Relaxed structures: RuIr

One point defect at a time was put into RuIr: Ir vacancy; Ru-on-Ir antisite. The perfect cell has 32 atoms. Its lattice was held, and the atoms relaxed.

A neutral Ir vacancy in RuIr (R-3m), 32-atom cell, relaxed in PBE (VASP):
{"group": "R-3m", "cell": {"a": 10.838, "c": 13.346}, "sites": [["Ir", "9e", 0, 0.5, 0], ["Ir", "18f", 0, 0.2484, 0], ["Ir", "18h", 0.0836, 0.1672, 0.6661], ["Ru", "3b", 0, 0, 0.5], ["Ru", "9d", 0, 0.5, 0.5], ["Ru", "18g", 0, 0.2496, 0.5], ["Ru", "18h", 0.0825, 0.1649, 0.166]]}

A neutral Ru-on-Ir antisite in RuIr (R-3m), 32-atom cell, relaxed in PBE (VASP):
{"group": "R-3m", "cell": {"a": 10.838, "c": 13.346}, "sites": [["Ir", "9e", 0, 0.5, 0], ["Ir", "18f", 0, 0.2492, 0], ["Ir", "18h", 0.0834, 0.1667, 0.6666], ["Ru", "3a", 0, 0, 0], ["Ru", "3b", 0, 0, 0.5], ["Ru", "9d", 0, 0.5, 0.5], ["Ru", "18g", 0, 0.2499, 0.5], ["Ru", "18h", 0.083, 0.166, 0.1661]]}
